Crystal record: La2LuNbO7 (Ama2)

This crystal was built from La3NbO7 (Cmcm) by replacing 33.3% of the La by Y in an ordered pattern, then replacing Y by Lu.

LDA: plane-wave DFT (VASP), gave the structure
HSE06@PBE: hybrid DFT (GPAW), at the LDA geometry
MACE-MPA-0: machine-learned potential, relaxed for itself

Computing times, on virtual CPUs of a shared server
Method | k-points | One run
LDA (VASP) | 5×5×4 | not given
r2SCAN (GPAW) | 5×5×4 | 3.2 h on 8 CPUs
HSE06@PBE (GPAW) | 3×3×2 | 16 min on 8 CPUs
MACE-MPA-0 | n/a | under 1 s on 1 CPU
One run is the wall time to compute the 22-atom cell from scratch, at fixed geometry with those k-points, plus any analysis of its bands, orbitals and charges, which differs between methods.

The crystal is orthorhombic (Ama2). Its primitive cell in extended XYZ format, in Å:
22
Lattice="5.2973 0 3.6692 5.2973 0 -3.6692 0 7.5974 0" pbc="T T T"
O 5.382 5.698 -0.548
O 5.382 1.899 0.548
O 9.015 5.698 0.117
O 1.312 1.899 -0.21
O 1.312 5.698 0.21
O 9.015 1.899 -0.117
O 6.694 7.448 1.451
O 3.962 3.401 -1.321
O 3.962 7.2 1.321
O 6.694 3.649 -1.451
O 6.694 3.948 1.451
O 3.962 0.397 -1.321
O 6.694 0.149 -1.451
O 3.962 4.196 1.321
Nb 5.393 0 0
Nb 5.393 3.799 0
Lu 7.724 5.698 -1.603
Lu 7.724 1.899 1.603
La 2.914 1.899 1.423
La 10.516 3.799 0
La 10.516 0 0
La 2.914 5.698 -1.423

Lu has 7 O at 2.15 to 2.57 Å; Nb has 6 O at 1.95 to 1.99 Å.

At 0 K, MACE-MPA-0 finds no imaginary vibration at the zone centre.

Property | Method and value
Band gap (eV) | LDA gives 2.86, HSE06@PBE gives 4.98
Formation energy (eV/atom) | LDA gives −3.716, MACE-MPA-0 gives −3.475
Volume per atom (Å³) | LDA gives 13.42, MACE-MPA-0 gives 14.54
Bulk modulus (GPa) | MACE-MPA-0 gives 113

In LDA the gap is indirect; the valence edge is mainly O p; the conduction edge is mainly Nb d.